Relaxed structures from a DFT study of As on Al's site in AlN (P63mc)

They can include metastable forms and reference structures, such as a clean host or a free molecule. Learned potentials proposed many of the starting structures, and made any amorphous part.

A periodic cell (Al77AsN78, charge -2), relaxed in r2SCAN:
156
Lattice="10.8748 2.6908 4.9791 6.2141 5.3816 -9.9581 -1.5535 8.0724 9.9581" pbc="T T T"
Al 7.823 6.283 -7.342
N 6.222 7.174 -7.292
N 4.555 6.222 -5.486
N 7.871 6.222 -5.451
N 10.905 6.265 -5.548
Al 6.207 7.173 -5.203
Al 4.646 4.461 -4.965
Al 12.456 7.179 -4.989
Al 9.364 7.177 -4.945
N 6.209 7.177 -3.161
N 4.668 4.463 -3.079
N 7.77 4.455 -3.064
N 9.345 7.189 -3.056
N 12.439 7.178 -3.082
N 15.54 7.182 -3.084
N 7.782 9.883 -3.05
N 10.872 9.883 -3.07
N 13.988 9.862 -3.086
Al 7.751 6.286 -2.562
Al 3.109 3.583 -2.501
Al 6.211 3.573 -2.487
Al 4.675 6.281 -2.542
Al 10.888 6.276 -2.498
Al 13.994 6.276 -2.51
Al 6.211 8.953 -2.539
Al 9.327 8.98 -2.48
Al 12.432 8.977 -2.501
Al 15.518 8.959 -2.423
N 3.154 3.609 -0.62
N 6.221 3.579 -0.6
N 4.677 6.279 -0.619
N 7.761 6.287 -0.649
N 10.878 6.273 -0.604
N 13.979 6.259 -0.616
N 6.213 8.969 -0.615
N 9.319 8.977 -0.59
N 12.403 8.976 -0.602
N 4.656 11.66 -0.593
N 7.77 11.657 -0.58
N 10.867 11.667 -0.58
N 13.977 11.659 -0.586
Al 3.061 1.839 0.046
Al 1.567 4.403 0.04
Al 4.679 4.491 -0.012
Al 7.763 4.498 -0.045
Al 10.868 4.475 -0.023
Al 3.119 7.153 -0.013
Al 6.219 7.177 -0.029
Al 9.308 7.173 -0.048
Al 12.438 7.177 -0.031
Al 4.661 9.868 -0.018
Al 7.761 9.864 -0.014
Al 10.866 9.868 0.004
Al 13.948 9.861 0.03
Al 6.204 12.559 -0.011
Al 9.312 12.579 0.009
Al 12.425 12.56 0.006
N 7.744 4.511 1.827
N 9.298 7.181 1.84
N 4.665 4.485 1.895
N 10.858 4.469 1.86
N 3.123 7.182 1.891
N 6.211 7.182 1.88
N 12.441 7.168 1.853
N 4.67 9.88 1.888
N 7.765 9.869 1.891
N 10.874 9.852 1.905
N 13.957 9.866 1.923
N 6.222 12.588 1.898
N 9.33 12.553 1.912
N 12.423 12.553 1.903
N 15.512 12.561 1.926
N 3.153 1.786 1.959
N 1.569 4.515 1.952
Al 10.86 6.276 2.398
Al 3.113 3.589 2.515
Al 6.235 3.595 2.503
Al 9.275 3.562 2.46
Al 1.573 6.295 2.495
Al 4.667 6.276 2.483
Al 7.767 6.271 2.464
Al 12.425 8.938 2.512
Al 3.122 8.972 2.475
Al 6.213 8.969 2.477
Al 9.316 8.954 2.477
Al 10.879 11.646 2.495
Al 4.665 11.683 2.48
Al 7.768 11.663 2.483
Al 13.97 11.655 2.505
Al 9.357 14.35 2.513
Al 12.452 14.359 2.512
N 8.961 3.378 4.198
N 10.869 6.444 4.23
N 3.088 3.592 4.417
N 6.134 3.595 4.399
N 1.572 6.306 4.394
N 4.652 6.289 4.388
N 7.755 6.267 4.369
N 12.446 8.939 4.409
N 3.116 8.975 4.373
N 6.211 8.962 4.38
N 9.31 8.954 4.379
N 7.776 11.637 4.385
N 10.869 11.618 4.393
N 13.984 11.643 4.4
N 4.667 11.66 4.386
N 12.409 14.268 4.404
N -0.007 3.705 4.501
Al 7.753 4.447 4.953
Al 1.56 4.52 5.018
Al 4.633 4.496 4.99
Al 9.312 7.149 4.953
Al 3.112 7.195 4.988
Al 6.217 7.164 4.972
Al 7.771 9.85 4.966
Al 10.883 9.822 4.972
Al 1.554 9.861 4.952
Al 4.661 9.866 4.972
Al 6.231 12.527 5.008
Al 9.329 12.542 4.974
Al 12.42 12.514 4.984
Al 13.95 15.255 4.957
As 11.295 4.722 5.201
N -0.003 7.149 6.837
N 1.558 9.869 6.836
N 9.348 7.149 6.863
N 3.109 7.189 6.891
N 6.224 7.167 6.875
N 4.658 9.855 6.871
N 7.77 9.85 6.865
N 10.878 9.857 6.875
N 9.324 12.549 6.874
N 12.43 12.541 6.882
Al 9.326 8.948 7.447
Al -0.005 8.954 7.388
Al 1.549 6.291 7.48
Al 4.662 6.288 7.479
Al 7.786 6.262 7.466
Al 3.092 8.984 7.493
Al 6.211 8.961 7.46
Al 7.771 11.646 7.46
Al 10.876 11.648 7.459
Al 10.904 6.316 7.59
N 0.155 8.877 9.22
N 9.31 8.97 9.336
N 7.766 11.655 9.345
N 3.108 8.992 9.392
N 6.207 8.963 9.352
N 10.872 11.649 9.354
Al 7.763 9.86 9.93
Al 10.868 9.85 9.934
Al 9.297 7.2 9.996
Al 4.664 9.869 9.97
N 7.778 9.83 11.795
N 4.686 9.869 11.87
Al 9.314 8.977 12.445

A periodic cell (Al77AsN78, charge -3, atomic moments summing to 0.6 μB), relaxed in r2SCAN:
156
Lattice="10.8748 2.6908 4.9791 6.2141 5.3816 -9.9581 -1.5535 8.0724 9.9581" pbc="T T T"
Al 7.793 6.302 -7.445
N 6.164 7.217 -7.29
N 7.856 6.24 -5.505
N 10.92 6.265 -5.541
Al 6.2 7.189 -5.234
Al 4.639 4.46 -4.963
Al 9.355 7.175 -4.979
Al 12.47 7.188 -4.992
N 6.205 7.183 -3.174
N 4.663 4.464 -3.074
N 7.765 4.467 -3.082
N 9.342 7.188 -3.079
N 12.439 7.183 -3.085
N 15.542 7.18 -3.072
N 7.783 9.885 -3.057
N 10.866 9.885 -3.072
N 13.974 9.869 -3.087
Al 7.747 6.294 -2.575
Al 3.102 3.573 -2.498
Al 6.21 3.577 -2.494
Al 4.674 6.283 -2.549
Al 10.885 6.28 -2.511
Al 13.995 6.278 -2.518
Al 6.212 8.956 -2.547
Al 9.323 8.977 -2.488
Al 12.424 8.98 -2.501
Al 15.499 8.958 -2.418
N 7.76 6.29 -0.663
N 3.131 3.589 -0.609
N 6.219 3.58 -0.604
N 4.678 6.274 -0.626
N 10.879 6.272 -0.619
N 13.975 6.262 -0.628
N 6.217 8.964 -0.62
N 9.326 8.964 -0.598
N 12.4 8.975 -0.604
N 7.789 11.623 -0.569
N 4.671 11.66 -0.604
N 10.874 11.662 -0.577
N 13.974 11.66 -0.582
N 15.42 8.91 -0.501
Al 7.759 4.506 -0.05
Al 1.521 4.391 0.014
Al 4.664 4.483 -0.017
Al 10.871 4.482 -0.021
Al 3.124 7.157 -0.019
Al 6.218 7.175 -0.035
Al 9.312 7.166 -0.048
Al 12.435 7.174 -0.029
Al 7.771 9.848 -0.007
Al 4.669 9.875 -0.023
Al 10.864 9.862 0.008
Al 13.942 9.862 0.033
Al 6.215 12.559 0.015
Al 9.315 12.572 0.012
Al 12.425 12.564 0.012
Al 3.08 1.809 0.054
As 0.522 1.599 0.339
N 7.742 4.522 1.817
N 9.293 7.172 1.828
N 12.448 7.165 1.847
N 1.562 4.49 1.928
N 4.668 4.492 1.89
N 10.873 4.473 1.861
N 3.124 7.178 1.884
N 6.209 7.185 1.875
N 7.778 9.85 1.896
N 10.876 9.847 1.909
N 4.67 9.876 1.884
N 13.954 9.868 1.924
N 6.252 12.529 1.933
N 9.345 12.548 1.918
N 12.43 12.561 1.909
N 15.512 12.563 1.92
N 3.207 1.794 1.976
Al 3.118 3.586 2.506
Al 6.24 3.601 2.503
Al 9.283 3.583 2.456
Al 1.573 6.279 2.472
Al 4.668 6.278 2.48
Al 7.767 6.278 2.464
Al 10.862 6.282 2.455
Al 9.324 8.935 2.495
Al 12.423 8.927 2.521
Al 3.124 8.968 2.467
Al 6.217 8.972 2.477
Al 7.789 11.644 2.498
Al 10.89 11.643 2.498
Al 4.673 11.678 2.486
Al 13.975 11.656 2.505
Al 9.382 14.347 2.521
Al 12.474 14.371 2.525
N 8.925 3.405 4.183
N 10.835 6.577 4.225
N 3.085 3.601 4.409
N 6.123 3.604 4.398
N 1.577 6.304 4.37
N 4.647 6.295 4.387
N 7.738 6.288 4.369
N 3.118 8.973 4.362
N 6.202 8.973 4.381
N 9.284 8.995 4.391
N 12.458 8.957 4.412
N 10.881 11.627 4.396
N 13.993 11.649 4.399
N 4.658 11.661 4.391
N 7.78 11.651 4.397
N 12.438 14.289 4.415
N -0.009 3.727 4.491
Al 1.56 9.866 4.934
Al 1.558 4.525 5.011
Al 4.625 4.502 4.988
Al 7.735 4.472 4.95
Al 3.106 7.197 4.984
Al 6.208 7.177 4.973
Al 9.312 7.171 4.956
Al 10.881 9.821 4.966
Al 4.655 9.871 4.975
Al 7.756 9.87 4.974
Al 9.337 12.545 4.976
Al 12.433 12.528 4.982
Al 6.226 12.551 4.979
Al 14.003 15.308 4.969
N 0.002 7.132 6.802
N 1.58 9.879 6.803
N 3.104 7.19 6.889
N 6.213 7.174 6.877
N 9.316 7.173 6.87
N 4.656 9.857 6.871
N 7.756 9.865 6.87
N 10.876 9.855 6.872
N 9.327 12.55 6.873
N 12.432 12.541 6.88
Al 0.024 8.946 7.351
Al 9.313 8.961 7.442
Al 1.544 6.293 7.494
Al 4.655 6.29 7.482
Al 7.777 6.269 7.469
Al 3.089 8.985 7.5
Al 6.207 8.966 7.465
Al 10.878 11.648 7.454
Al 7.765 11.659 7.453
Al 10.875 6.335 7.563
N 0.346 8.768 9.117
N 9.306 8.979 9.328
N 7.764 11.665 9.34
N 10.873 11.65 9.346
N 3.151 8.985 9.397
N 6.22 8.967 9.355
Al 10.872 9.844 9.912
Al 7.769 9.87 9.93
Al 9.295 7.208 9.989
Al 4.682 9.872 9.978
N 7.791 9.845 11.795
N 4.71 9.873 11.877
Al 9.326 8.983 12.439

A periodic cell (Al77AsN78, charge -1, atomic moments summing to 0.6 μB), relaxed in r2SCAN:
156
Lattice="10.8748 2.6908 4.9791 6.2141 5.3816 -9.9581 -1.5535 8.0724 9.9581" pbc="T T T"
Al 7.799 6.274 -7.344
N 6.2 7.166 -7.3
N 10.895 6.275 -5.564
N 4.547 6.218 -5.467
N 7.864 6.223 -5.458
Al 6.201 7.172 -5.197
Al 4.643 4.456 -4.953
Al 12.442 7.179 -4.99
Al 9.354 7.179 -4.946
N 6.205 7.177 -3.159
N 4.662 4.461 -3.065
N 7.766 4.459 -3.063
N 9.34 7.189 -3.059
N 12.432 7.178 -3.087
N 15.533 7.184 -3.08
N 7.781 9.882 -3.056
N 10.876 9.877 -3.086
N 13.985 9.861 -3.083
Al 7.748 6.288 -2.556
Al 3.101 3.584 -2.502
Al 6.212 3.572 -2.488
Al 4.667 6.285 -2.544
Al 10.881 6.278 -2.497
Al 13.985 6.277 -2.504
Al 6.208 8.955 -2.542
Al 9.327 8.981 -2.487
Al 12.427 8.975 -2.498
Al 15.496 8.949 -2.389
N 3.117 3.594 -0.606
N 6.21 3.584 -0.596
N 4.664 6.282 -0.622
N 7.753 6.286 -0.641
N 10.873 6.279 -0.602
N 13.975 6.26 -0.611
N 6.207 8.969 -0.62
N 9.312 8.98 -0.596
N 12.4 8.978 -0.6
N 4.657 11.67 -0.593
N 7.764 11.666 -0.59
N 10.867 11.666 -0.593
N 13.977 11.661 -0.589
Al 3.11 1.814 0.016
Al 1.567 4.473 0.014
Al 4.663 4.495 -0.017
Al 7.759 4.498 -0.036
Al 10.867 4.479 -0.039
Al 3.115 7.171 -0.018
Al 6.21 7.179 -0.028
Al 9.302 7.177 -0.048
Al 12.434 7.18 -0.032
Al 4.661 9.872 -0.019
Al 7.753 9.866 -0.02
Al 10.86 9.869 -0.005
Al 13.941 9.867 0.033
Al 6.207 12.559 -0.013
Al 9.316 12.568 -0.002
N 10.863 4.479 1.848
N 9.298 7.183 1.846
N 3.115 1.785 1.92
N 1.546 4.493 1.917
N 4.652 4.483 1.888
N 7.75 4.499 1.851
N 3.111 7.179 1.885
N 6.208 7.18 1.881
N 12.438 7.18 1.857
N 4.663 9.881 1.886
N 7.76 9.873 1.883
N 10.867 9.862 1.895
N 13.954 9.877 1.923
N 6.213 12.587 1.89
N 9.32 12.558 1.899
N 12.414 12.561 1.895
N 15.509 12.568 1.923
Al 10.864 6.284 2.379
Al 3.1 3.586 2.497
Al 6.217 3.595 2.483
Al 9.298 3.581 2.458
Al 1.561 6.287 2.485
Al 4.659 6.277 2.474
Al 7.763 6.275 2.463
Al 3.113 8.973 2.47
Al 6.21 8.972 2.472
Al 9.311 8.964 2.468
Al 12.418 8.958 2.496
Al 4.659 11.68 2.484
Al 7.761 11.664 2.48
Al 10.87 11.655 2.487
Al 13.965 11.666 2.499
Al 9.333 14.352 2.498
Al 12.434 14.357 2.491
N 10.881 6.394 4.24
N 9.137 3.486 4.273
N 3.095 3.59 4.397
N 6.179 3.594 4.384
N 1.569 6.296 4.382
N 4.659 6.284 4.377
N 7.763 6.273 4.37
N 3.115 8.972 4.368
N 6.211 8.963 4.374
N 9.318 8.96 4.372
N 12.433 8.963 4.394
N 7.773 11.64 4.38
N 10.869 11.646 4.385
N 4.662 11.662 4.388
N 13.979 11.66 4.393
N 12.422 14.32 4.389
N -0.007 3.703 4.497
Al 1.554 9.859 4.946
Al 1.564 4.514 5.013
Al 4.648 4.491 4.973
Al 7.764 4.466 4.965
Al 3.112 7.187 4.973
Al 6.217 7.169 4.968
Al 9.311 7.167 4.954
Al 4.662 9.866 4.966
Al 7.769 9.853 4.962
Al 10.875 9.852 4.967
Al 6.228 12.528 5.009
Al 12.422 12.544 4.974
Al 9.32 12.553 4.969
Al 13.966 15.262 4.969
As 11.179 4.663 5.117
N -0.005 7.157 6.838
N 1.561 9.87 6.837
N 3.107 7.183 6.875
N 6.222 7.169 6.87
N 9.342 7.153 6.858
N 4.66 9.855 6.866
N 7.77 9.855 6.86
N 10.873 9.86 6.867
N 9.32 12.553 6.869
N 12.425 12.552 6.871
Al -0.002 8.962 7.366
Al 9.322 8.955 7.449
Al 1.549 6.289 7.468
Al 4.662 6.284 7.464
Al 7.78 6.266 7.465
Al 3.1 8.976 7.467
Al 6.214 8.963 7.455
Al 7.769 11.649 7.459
Al 10.873 11.654 7.453
Al 10.883 6.307 7.589
N 0.107 8.922 9.226
N 9.305 8.975 9.342
N 7.759 11.659 9.348
N 10.871 11.65 9.349
N 3.111 8.979 9.369
N 6.207 8.966 9.352
Al 7.76 9.867 9.935
Al 10.869 9.851 9.926
Al 6.209 7.178 9.954
Al 9.296 7.202 9.993
Al 4.664 9.87 9.956
N 7.766 9.852 11.817
N 4.665 9.869 11.854
Al 9.312 8.98 12.444

A periodic cell (Al77AsN78, charge +1, atomic moments summing to 0.7 μB), relaxed in r2SCAN:
156
Lattice="10.8748 2.6908 4.9791 6.2141 5.3816 -9.9581 -1.5535 8.0724 9.9581" pbc="T T T"
Al 7.804 6.258 -7.434
N 4.661 6.28 -5.556
N 7.766 6.28 -5.554
N 10.871 6.276 -5.556
Al 4.663 4.482 -4.963
Al 7.767 4.482 -4.96
Al 6.214 7.176 -4.96
Al 9.324 7.176 -4.961
Al 12.422 7.171 -4.966
N 4.662 4.486 -3.067
N 7.767 4.486 -3.064
N 6.213 7.177 -3.068
N 9.319 7.175 -3.065
N 12.428 7.174 -3.066
N 15.537 7.175 -3.071
N 7.767 9.864 -3.069
N 10.873 9.866 -3.07
N 13.981 9.866 -3.072
Al 3.112 3.59 -2.486
Al 6.215 3.586 -2.48
Al 4.662 6.28 -2.476
Al 7.765 6.28 -2.477
Al 10.872 6.278 -2.475
Al 13.977 6.274 -2.477
Al 15.501 8.949 -2.457
Al 6.215 8.969 -2.476
Al 9.321 8.969 -2.478
Al 12.419 8.967 -2.476
N 1.639 0.849 -0.607
N 3.107 3.587 -0.581
N 6.214 3.587 -0.581
N 4.662 6.279 -0.578
N 7.766 6.279 -0.58
N 10.877 6.276 -0.57
N 13.986 6.28 -0.581
N 6.215 8.969 -0.578
N 9.324 8.967 -0.581
N 12.431 8.97 -0.58
N 7.779 11.648 -0.583
N 4.663 11.662 -0.581
N 10.877 11.657 -0.58
N 13.982 11.66 -0.579
Al 3.164 1.806 0.019
Al 1.593 4.526 0.019
Al 4.668 4.489 0.01
Al 7.764 4.487 0.003
Al 10.877 4.483 0.008
Al 3.116 7.185 0.012
Al 6.214 7.176 0.012
Al 9.317 7.177 0.003
Al 12.434 7.178 0.003
Al 4.663 9.859 0.012
Al 7.773 9.856 0.01
Al 10.875 9.865 0.01
Al 13.979 9.87 0.016
Al 6.232 12.504 0.019
Al 9.328 12.553 0.011
Al 12.426 12.555 0.011
N 0.001 1.793 1.939
N 3.108 1.793 1.908
N 1.554 4.484 1.907
N 4.657 4.484 1.908
N 7.76 4.486 1.904
N 10.876 4.484 1.931
N 3.109 7.177 1.91
N 6.214 7.176 1.911
N 9.316 7.18 1.904
N 12.436 7.181 1.905
N 4.663 9.869 1.91
N 7.768 9.868 1.909
N 10.876 9.866 1.91
N 13.985 9.868 1.911
N 6.215 12.558 1.908
N 9.322 12.556 1.91
N 12.428 12.554 1.91
N 15.536 12.556 1.912
Al 9.302 3.575 2.447
Al 10.876 6.301 2.447
Al 3.111 3.589 2.507
Al 6.208 3.584 2.496
Al 1.558 6.287 2.502
Al 4.661 6.279 2.499
Al 7.764 6.28 2.491
Al 3.11 8.97 2.5
Al 6.216 8.97 2.499
Al 9.321 8.975 2.496
Al 12.431 8.977 2.498
Al 4.663 11.655 2.508
Al 7.775 11.656 2.505
Al 10.876 11.659 2.502
Al 13.982 11.661 2.502
Al 9.329 14.345 2.506
Al 12.425 14.344 2.498
N 9.234 3.536 4.371
N -0.001 3.587 4.401
N 3.102 3.585 4.4
N 6.196 3.584 4.397
N 1.555 6.275 4.398
N 4.659 6.278 4.398
N 7.768 6.277 4.397
N 10.876 6.379 4.371
N 3.11 8.969 4.398
N 6.214 8.97 4.399
N 9.314 8.985 4.398
N 12.435 8.986 4.398
N 4.661 11.661 4.402
N 7.765 11.665 4.402
N 10.871 11.659 4.402
N 13.984 11.665 4.401
N 12.417 14.337 4.4
Al 1.556 4.485 4.995
Al 4.648 4.487 4.991
Al 7.712 4.496 4.997
As 10.874 4.485 4.961
Al 3.107 7.176 4.989
Al 6.205 7.18 4.988
Al 9.282 7.216 4.996
Al 1.561 9.868 4.982
Al 4.662 9.865 4.99
Al 7.76 9.876 4.991
Al 10.874 9.871 4.991
Al 12.423 12.545 4.992
Al 9.32 12.556 4.995
Al 13.966 15.193 4.998
N 0.002 7.167 6.883
N 3.109 7.175 6.888
N 6.216 7.174 6.887
N 9.321 7.174 6.885
N 1.562 9.87 6.884
N 4.663 9.866 6.888
N 7.768 9.868 6.891
N 10.875 9.865 6.891
N 9.321 12.556 6.897
N 12.428 12.556 6.893
Al 0.021 8.958 7.427
Al 1.56 6.273 7.475
Al 4.661 6.277 7.479
Al 7.763 6.281 7.485
Al 10.875 6.319 7.501
Al 3.116 8.967 7.475
Al 6.215 8.969 7.477
Al 9.32 8.976 7.48
Al 7.765 11.661 7.483
Al 10.875 11.66 7.482
N 3.125 8.966 9.376
N 6.219 8.966 9.376
N 9.323 8.965 9.376
N 7.77 11.659 9.388
N 10.876 11.659 9.387
Al 9.317 7.175 9.974
Al 4.674 9.867 9.968
Al 7.769 9.859 9.961
Al 10.877 9.859 9.961
N 4.662 9.864 11.868
N 7.768 9.857 11.863
Al 9.323 8.965 12.452

A periodic cell (Al31AsN32), relaxed in r2SCAN:
64
Lattice="7.7677 2.6908 -4.9791 -1.5535 8.0724 -4.9791 7.7677 2.6908 4.9791" pbc="T T T"
N 4.66 9.872 -8.053
N 7.773 9.866 -8.047
Al 3.11 8.969 -7.459
Al 6.214 8.976 -7.462
N 4.669 6.273 -5.558
N 7.772 6.487 -5.622
N 3.145 8.967 -5.564
N 6.209 9.005 -5.569
N 9.339 8.992 -5.564
N 10.859 11.625 -5.564
As 7.758 4.484 -5.013
Al 3.11 7.175 -4.978
Al 6.192 7.225 -4.969
Al 9.344 7.217 -4.969
Al 4.669 9.873 -4.972
Al 7.774 9.858 -4.974
Al 10.877 9.861 -4.964
Al 12.396 12.515 -4.972
N 1.564 4.49 -3.08
N 4.658 4.484 -3.07
N 10.88 4.481 -3.068
N 3.108 7.175 -3.082
N 6.213 7.178 -3.069
N 9.316 7.175 -3.072
N 12.405 7.189 -3.089
N 4.663 9.851 -3.086
N 7.769 9.851 -3.082
N 10.873 9.867 -3.064
N 13.961 9.878 -3.084
N 7.774 4.486 -2.928
Al 3.103 3.584 -2.483
Al 6.193 3.579 -2.453
Al 1.563 6.277 -2.48
Al 4.658 6.28 -2.49
Al 10.869 6.276 -2.482
Al 3.114 8.962 -2.48
Al 6.215 8.975 -2.482
Al 9.324 8.968 -2.478
Al 12.426 8.97 -2.48
Al 9.347 3.575 -2.445
Al 7.766 6.305 -2.449
N 13.772 6.158 -0.657
N 1.731 0.801 -0.64
N 3.104 3.584 -0.582
N 6.202 3.595 -0.556
N 4.656 6.281 -0.592
N 7.752 6.287 -0.552
N 10.83 6.266 -0.588
N 9.34 8.941 -0.583
N 6.214 8.977 -0.581
N 9.325 3.585 -0.549
Al 3.162 1.791 0.012
Al 4.648 4.496 0.002
Al 7.764 4.487 0.014
Al 10.884 4.483 0.003
Al 6.196 7.182 0.005
Al 9.314 7.167 0.011
Al 12.368 7.168 0.007
Al 7.795 9.827 0.011
N 7.761 4.486 1.943
N 10.889 4.492 1.896
Al 6.175 3.57 2.462
Al 9.348 3.573 2.462
Al 7.763 6.314 2.465

A periodic cell (Al31AsN32, charge -4), relaxed in r2SCAN:
64
Lattice="7.7677 2.6908 -4.9791 -1.5535 8.0724 -4.9791 7.7677 2.6908 4.9791" pbc="T T T"
N 4.656 9.813 -8.027
N 7.78 9.789 -8.013
Al 6.223 8.906 -7.384
Al 3.101 8.956 -7.398
N 7.765 7.319 -5.862
N 4.605 6.3 -5.546
N 3.083 8.969 -5.513
N 6.08 9.107 -5.518
N 9.473 9.058 -5.515
N 10.906 11.616 -5.54
As 7.686 5.329 -5.214
Al 4.727 4.473 -4.975
Al 6.175 7.237 -4.952
Al 9.337 7.22 -4.952
Al 7.787 9.765 -4.976
Al 3.059 7.171 -4.948
Al 4.575 9.906 -4.908
Al 10.945 9.89 -4.915
Al 12.443 12.529 -4.948
N 1.596 4.432 -3.105
N 4.668 4.471 -3.066
N 10.867 4.457 -3.057
N 3.088 7.148 -3.053
N 12.405 7.176 -3.053
N 7.765 9.793 -3.089
N 13.932 9.829 -3.106
N 6.177 7.196 -3.037
N 9.348 7.182 -3.043
N 4.64 9.841 -3.041
N 10.877 9.863 -3.02
Al 7.765 6.199 -2.579
Al 3.115 3.563 -2.481
N 7.776 4.37 -2.469
Al 10.876 6.25 -2.452
Al 4.657 6.261 -2.475
Al 6.206 8.969 -2.458
Al 6.193 3.528 -2.429
Al 9.35 3.509 -2.416
Al 1.545 6.188 -2.402
Al 3.105 8.948 -2.448
Al 9.312 8.956 -2.443
Al 12.425 8.952 -2.447
N 1.78 0.642 -0.701
N 3.109 3.595 -0.585
N 13.786 6.081 -0.648
N 10.877 6.243 -0.571
N 4.677 6.264 -0.577
N 7.775 6.312 -0.598
N 6.218 8.927 -0.561
N 9.344 8.888 -0.558
N 9.44 3.495 -0.525
N 6.088 3.563 -0.534
Al 7.777 4.427 -0.252
Al 2.999 1.774 0.001
Al 4.629 4.486 0.041
Al 10.923 4.451 0.03
Al 6.237 7.14 0.002
Al 9.33 7.117 0.005
Al 7.785 9.8 0.027
N 7.775 4.426 1.729
N 10.904 4.473 1.914
Al 6.251 3.595 2.527
Al 9.3 3.552 2.48
Al 7.762 6.235 2.51

A periodic cell (Al31AsN32, charge -4), relaxed in r2SCAN:
64
Lattice="7.7677 2.6908 -4.9791 -1.5535 8.0724 -4.9791 7.7677 2.6908 4.9791" pbc="T T T"
N 7.811 9.752 -7.961
N 4.647 9.863 -8.024
Al 6.213 8.943 -7.43
Al 3.077 8.974 -7.436
N 7.705 6.715 -5.809
N 6.14 9.023 -5.557
N 4.618 6.288 -5.548
N 9.393 8.937 -5.518
N 3.086 8.966 -5.539
N 10.926 11.591 -5.515
Al 9.244 7.083 -4.968
Al 3.06 7.187 -4.956
Al 6.201 7.197 -5.005
Al 7.786 9.797 -5.029
Al 12.457 12.648 -4.968
Al -0.054 7.258 -4.92
Al 10.883 9.845 -4.938
Al 4.606 9.855 -4.95
As 8.245 4.197 -4.543
N 7.758 9.793 -3.158
N 1.593 4.462 -3.099
N 4.653 4.471 -3.084
N 3.109 7.16 -3.056
N 6.209 7.165 -3.084
N 12.356 7.231 -3.117
N 4.688 9.821 -3.099
N 13.885 9.879 -3.118
N 10.983 4.481 -2.981
N 9.305 7.165 -3.045
N 10.843 9.869 -3.038
Al 3.095 3.555 -2.496
Al 9.336 3.564 -2.512
Al 4.665 6.261 -2.501
Al 6.224 8.972 -2.496
Al 9.287 8.969 -2.457
Al 12.395 8.973 -2.466
Al 6.169 3.562 -2.404
Al 1.577 6.203 -2.415
Al 7.755 6.308 -2.403
Al 10.885 6.269 -2.45
Al 3.172 8.965 -2.413
N 7.705 4.506 -2.266
N 1.859 0.705 -0.931
N 13.559 6.093 -0.83
N 3.072 3.565 -0.603
N 4.654 6.267 -0.61
N 10.778 6.292 -0.577
N 6.204 8.988 -0.603
N 9.3 8.968 -0.561
N 6.069 3.537 -0.497
N 9.411 3.52 -0.536
N 7.726 6.406 -0.497
Al 7.744 4.482 -0.266
Al 4.583 4.484 0.008
Al 10.929 4.48 -0.05
Al 6.163 7.22 0.007
Al 9.291 7.207 0.029
Al 12.389 7.155 -0.025
Al 2.996 1.777 0.06
N 7.732 4.49 1.778
N 10.92 4.506 1.822
Al 9.314 3.576 2.283
Al 6.174 3.59 2.42
Al 7.733 6.289 2.419
